La2Mn3Ge2Si4 (Cmcm)

The starting structure is that of La2Zn3Ge6 (Cmcm), with Zn replaced by Mn, and the Ge on one of its sites replaced by Si.

VASP relaxed the atoms and the lattice in PBE, with PBE PAW potentials (Si, Mn_pv, Ge_d, La), a 520 eV cutoff, Gaussian smearing of 0.1 eV and 5×5×5 k-points along the computed cell's own vectors. The spins are collinear and spin–orbit coupling is left out, so no moment has an orbital part. An atom's moment is the part within a sphere round it, so the atoms' moments needn't add up to the cell's. In a test, such moments on V to Ni lay typically 0.2 to 0.4 μB from measured ordered moments. In a test, a search of spin orders like the one below ended with antiparallel spins for three in four known antiferromagnets, and with parallel ones for seven in eight ferromagnets.

Computing times, on virtual CPUs of a shared Intel Xeon server
Method | k-points | Work | Runs | Total CPU time
PBE (VASP) | 5×5×5 | 1 cell of 22 atoms, relaxed | 5 | 15 h
A total includes any relaxation, mostly from another method's geometry, and further runs for band edges, spin states, other properties or references, whose cells and meshes can differ.

The atoms moved far, or the cell changed much in shape, as it relaxed. So its bonds may not be those of the starting structure. The PBE formation energy is against the pure elements, each relaxed by the same method, and has no fitted corrections. In a test on known compounds, such values lay typically 0.05 eV per atom from measured enthalpies, and over 0.18 in one case of ten. It doesn't show whether the crystal is stable against other compounds.

The crystal is orthorhombic (Cmcm). Its 22-atom cell in extended XYZ format, in Å:
22
Lattice="0 0 -5.6757 -5.6867 0 0 -2.8434 12.7701 0" pbc="T T T"
Si -4.491 5.218 -3.06
Si -4.039 7.552 -0.222
Si -1.195 5.218 -3.06
Si -4.039 7.552 -2.616
Si -7.335 7.552 -0.222
Si -1.195 5.218 -5.454
Si -7.335 7.552 -2.616
Si -4.491 5.218 -5.454
Mn -1.451 0 -2.838
Mn -2.843 5.678 -1.419
Mn -1.451 0 0
Mn -5.687 7.092 -4.257
Mn -4.236 0 -2.838
Mn -4.236 0 0
Ge -5.687 1.387 -4.257
Ge -2.843 1.46 -1.419
Ge -2.843 11.383 -1.419
Ge -5.687 11.31 -4.257
La -5.687 2.855 -1.419
La -2.843 2.866 -4.257
La -5.687 9.904 -1.419
La -2.843 9.915 -4.257

Spin moments in μB, in the same order of atoms:
PBE: −0.01 −0.01 −0.01 −0.01 −0.01 −0.01 −0.01 −0.01 2.39 0.77 2.39 0.77 2.39 2.39 −0.11 −0.11 −0.11 −0.11 −0.04 −0.03 −0.03 −0.04

Property | Method and value
Net spin moment of the 22-atom cell | PBE gives 10.39 μB
Formation energy | PBE gives −0.402 eV/atom
Volume | PBE gives 18.73 Å³ per atom

In PBE the state given has parallel spins, and no gap or one of under 0.1 eV. Its spins started with sizes of 4 μB on Mn. The crystal was first relaxed from a start with parallel spins, and two other patterns of signs were then tried at that geometry. The first state is the one given. The nearest other had antiparallel spins that don't cancel, with a net moment of 8.00 μB for this cell, and lay 3 meV per atom of Mn above it. So small a difference leaves the true order open. The relaxation kept the symmetry of the atoms and their starting spins. Any distortions of under 0.02 Å were then averaged out.